Computed properties of TiSnPtSe6 (Cm)

The starting structure is that of PtSe2 (P-3m1), with 1/3 of the Pt replaced by Ti and 1/3 of the Pt replaced by Sn in one ordered arrangement.

How was it computed?
PBE+D3(BJ): plane-wave DFT, gave the structure
PET-OMat-S+D3(BJ): machine-learned potential, relaxed for itself
r2SCAN: meta-GGA DFT, at the PBE+D3(BJ) geometry

Computing times, on virtual CPUs of a shared Intel Xeon (Granite Rapids) server
Method | k-points | One run
PBE+D3(BJ) | 6×4×6 | 1.7 min on 2 CPUs
r2SCAN | 6×4×6 | 3.4 min on 1 CPU
PET-OMat-S+D3(BJ) | n/a | under 1 s on 1 CPU
One run is the wall time to compute the 9-atom cell from scratch, at fixed geometry with those k-points, plus any analysis of its bands, orbitals and charges, which differs between methods.

Spin-orbit coupling is left out of the properties listed below, though the crystal holds Pt.

Where are the atoms?
{"space_group": "Cm (No. 8)", "abc_angstrom": [18.601, 3.716, 5.765], "angles": [90, 90.63, 90], "sites": [["Ti", "2a", 0.9827, 0, 0.9848], ["Se", "2a", 0.8889, 0, 0.2733], ["Se", "2a", 0.4465, 0, 0.7078], ["Se", "2a", 0.2353, 0, 0.2745], ["Se", "2a", 0.7889, 0, 0.7661], ["Se", "2a", 0.544, 0, 0.2471], ["Se", "2a", 0.1057, 0, 0.7329], ["Sn", "2a", 0.6644, 0, 0.0083], ["Pt", "2a", 0.3436, 0, 0.0051]]}

What is known of its stability?
At 0 K, PET-OMat-S+D3(BJ) finds no imaginary vibration in a supercell of 72 atoms.

What does the calculation predict?
Property | Method and value
Band gap (eV) | PBE+D3(BJ) gives 0.12, r2SCAN gives 0.31
Formation energy (eV/atom) | PBE+D3(BJ) gives −0.588, PET-OMat-S+D3(BJ) gives −0.594
Volume per atom (Å³) | PBE+D3(BJ) gives 22.13, PET-OMat-S+D3(BJ) gives 22.07
Bulk modulus (GPa) | PET-OMat-S+D3(BJ) gives 45